Relaxed structures: Y2Sc3N5

Shear strain was applied to Y2Sc3N5 between [001] and [010]. The strain is the decrease of the right angle between them, in hundredths of a radian. Indices refer to the conventional cell of the ordered crystal (C2/m). On the cubic axes of the simpler crystal in which Sc and Y aren't told apart, [001] is of the type <111> and [010] is of the type <110>. Only the atoms relaxed in the strained cells.

Y2Sc3N5 (C2/m), relaxed in PBE (VASP):
{"group": "C2/m", "cell": {"a": 10.973, "b": 3.316, "c": 8.131, "beta": 119.61}, "sites": [["N", "2a", 0, 0, 0], ["N", "4i", 0.1046, 0.5, 0.4085], ["N", "4i", 0.1992, 0, 0.7848], ["Sc", "2c", 0, 0, 0.5], ["Sc", "4i", 0.2061, 0, 0.3102], ["Y", "4i", 0.0971, 0.5, 0.8955]]}

Y2Sc3N5 (C2/m), +1.2% shear strain between [001] and [010], relaxed in PBE (VASP):
{"group": "P-1", "cell": {"a": 3.316, "b": 5.722, "c": 7.394, "alpha": 97.43, "beta": 102.44, "gamma": 106.5}, "sites": [["N", "1a", 0, 0, 0], ["N", "2i", 0.1952, 0.8005, 0.5915], ["N", "2i", 0.4139, 0.6137, 0.2152], ["Sc", "1h", 0.5, 0.5, 0.5], ["Sc", "2i", 0.1033, 0.898, 0.3102], ["Y", "2i", 0.2988, 0.7012, 0.8955]]}

Y2Sc3N5 (C2/m), +2.4% shear strain between [001] and [010], relaxed in PBE (VASP):
{"group": "P-1", "cell": {"a": 3.316, "b": 5.713, "c": 7.38, "alpha": 97.68, "beta": 101.95, "gamma": 106.19}, "sites": [["N", "1a", 0, 0, 0], ["N", "2i", 0.1943, 0.8004, 0.5914], ["N", "2i", 0.4134, 0.6137, 0.2151], ["Sc", "1h", 0.5, 0.5, 0.5], ["Sc", "2i", 0.1025, 0.898, 0.3102], ["Y", "2i", 0.2993, 0.7012, 0.8955]]}

Y2Sc3N5 (C2/m), +3.6% shear strain between [001] and [010], relaxed in PBE (VASP):
{"group": "P-1", "cell": {"a": 3.316, "b": 5.704, "c": 7.365, "alpha": 97.92, "beta": 101.46, "gamma": 105.88}, "sites": [["N", "1a", 0, 0, 0], ["N", "2i", 0.1933, 0.8003, 0.5914], ["N", "2i", 0.413, 0.6139, 0.2151], ["Sc", "1h", 0.5, 0.5, 0.5], ["Sc", "2i", 0.1016, 0.898, 0.3101], ["Y", "2i", 0.2997, 0.7012, 0.8955]]}
